Relaxed structures: CaMg2S3

The Mg and Ca atoms of CaMg2S3 were arranged in different patterns on the sites that they share. All patterns used one cell of 12 atoms with 6 of these sites, and the atoms and the lattice relaxed.

CaMg2S3 (Immm), relaxed in HSE06:
{"group": "Immm", "cell": {"a": 3.774, "b": 5.438, "c": 11.361}, "sites": [["Ca", "2a", 0, 0, 0], ["Mg", "4i", 0, 0, 0.3326], ["S", "2d", 0, 0.5, 0], ["S", "4j", 0, 0.5, 0.3206]]}

CaMg2S3 (C2/c), relaxed in PBEsol:
{"group": "C2/c", "cell": {"a": 6.53, "b": 11.375, "c": 6.525, "beta": 109.06}, "sites": [["Ca", "4e", 0, 0.4191, 0.75], ["Mg", "4e", 0, 0.0857, 0.75], ["Mg", "4e", 0, 0.2501, 0.25], ["S", "4c", 0.25, 0.25, 0], ["S", "8f", 0.2324, 0.0899, 0.5026]]}

CaMg2S3 (C2/c), relaxed in r2SCAN:
{"group": "C2/c", "cell": {"a": 6.574, "b": 11.46, "c": 6.563, "beta": 108.97}, "sites": [["Ca", "4e", 0, 0.4191, 0.75], ["Mg", "4e", 0, 0.0862, 0.75], ["Mg", "4e", 0, 0.2492, 0.25], ["S", "4c", 0.25, 0.25, 0], ["S", "8f", 0.232, 0.0901, 0.5035]]}

CaMg2S3 (C2/m), relaxed in r2SCAN:
{"group": "C2/m", "cell": {"a": 6.585, "b": 11.41, "c": 6.577, "beta": 109.42}, "sites": [["Ca", "4h", 0, 0.3329, 0.5], ["Mg", "2b", 0, 0.5, 0], ["Mg", "2c", 0, 0, 0.5], ["Mg", "4g", 0, 0.1648, 0], ["S", "4i", 0.2326, 0, 0.2414], ["S", "8j", 0.2497, 0.1606, 0.7668]]}
